Relaxed structures: GaAl5N6

In GaAl5N6, every Al atom was replaced by Sc or In. Each began in the structure of GaAl5N6, and the atoms and the lattice relaxed within its symmetry.

GaIn5N6 (P3m1), relaxed in PBEsol (VASP):
{"group": "P3m1", "cell": {"a": 3.479, "c": 16.961}, "sites": [["Ga", "1a", 0, 0, 0.8309], ["In", "1a", 0, 0, 0.1622], ["In", "1a", 0, 0, 0.5037], ["In", "1c", "2/3", "1/3", 0.333], ["In", "1c", "2/3", "1/3", 0.6745], ["In", "1c", "2/3", "1/3", 0.9913], ["N", "1a", 0, 0, 0.0351], ["N", "1a", 0, 0, 0.3765], ["N", "1a", 0, 0, 0.7171], ["N", "1c", "2/3", "1/3", 0.2058], ["N", "1c", "2/3", "1/3", 0.5472], ["N", "1c", "2/3", "1/3", 0.8628]]}
